Relaxed structures: MnFeSe2

Biaxial strain was applied to MnFeSe2 in the (001) plane. Positive strain is tensile. The atoms and the rest of the lattice relaxed, so that the only stress is the imposed one.

MnFeSe2 (P-4m2), -1.2% biaxial strain in the (001) plane, spin-polarized, relaxed in rev-vdW-DF2 (VASP):
{"group": "P-4m2", "cell": {"a": 3.499, "c": 5.832}, "sites": [["Fe", "1b", 0.5, 0.5, 0], ["Mn", "1a", 0, 0, 0], ["Se", "2g", 0, 0.5, 0.7243]]}
